Relaxed structures: Ta3SnS6

Biaxial strain was applied to Ta3SnS6 in the (0001) plane. Positive strain is tensile. Indices refer to the conventional cell of the ordered crystal (P63/mcm). The atoms and the rest of the lattice relaxed, so that the only stress is the imposed one.

Ta3SnS6 (P63/mcm), relaxed in PBE (VASP):
{"group": "P6_3/mcm", "cell": {"a": 5.806, "c": 14.708}, "sites": [["S", "12k", 0, 0.3354, 0.1439], ["Sn", "2b", 0, 0, 0], ["Ta", "2a", 0, 0, 0.25], ["Ta", "4c", "1/3", "2/3", 0.25]]}

Ta3SnS6 (P63/mcm), -1% biaxial strain in the (0001) plane, relaxed in PBE (VASP):
{"group": "P6_3/mcm", "cell": {"a": 5.748, "c": 14.778}, "sites": [["S", "12k", 0, 0.3357, 0.1435], ["Sn", "2b", 0, 0, 0], ["Ta", "2a", 0, 0, 0.25], ["Ta", "4c", "1/3", "2/3", 0.25]]}

Ta3SnS6 (P63/mcm), -2% biaxial strain in the (0001) plane, relaxed in PBE (VASP):
{"group": "P6_3/mcm", "cell": {"a": 5.69, "c": 14.85}, "sites": [["S", "12k", 0, 0.3359, 0.1432], ["Sn", "2b", 0, 0, 0], ["Ta", "2a", 0, 0, 0.25], ["Ta", "4c", "1/3", "2/3", 0.25]]}

Ta3SnS6 (P63/mcm), -3% biaxial strain in the (0001) plane, relaxed in PBE (VASP):
{"group": "P6_3/mcm", "cell": {"a": 5.632, "c": 14.928}, "sites": [["S", "12k", 0, 0.336, 0.1428], ["Sn", "2b", 0, 0, 0], ["Ta", "2a", 0, 0, 0.25], ["Ta", "4c", "1/3", "2/3", 0.25]]}

Ta3SnS6 (P63/mcm), -3% biaxial strain in the (0001) plane, other dimensions held, relaxed in PBE (VASP):
{"group": "P6_3/mcm", "cell": {"a": 5.632, "c": 14.708}, "sites": [["S", "12k", 0, 0.3368, 0.1415], ["Sn", "2b", 0, 0, 0], ["Ta", "2a", 0, 0, 0.25], ["Ta", "4c", "1/3", "2/3", 0.25]]}
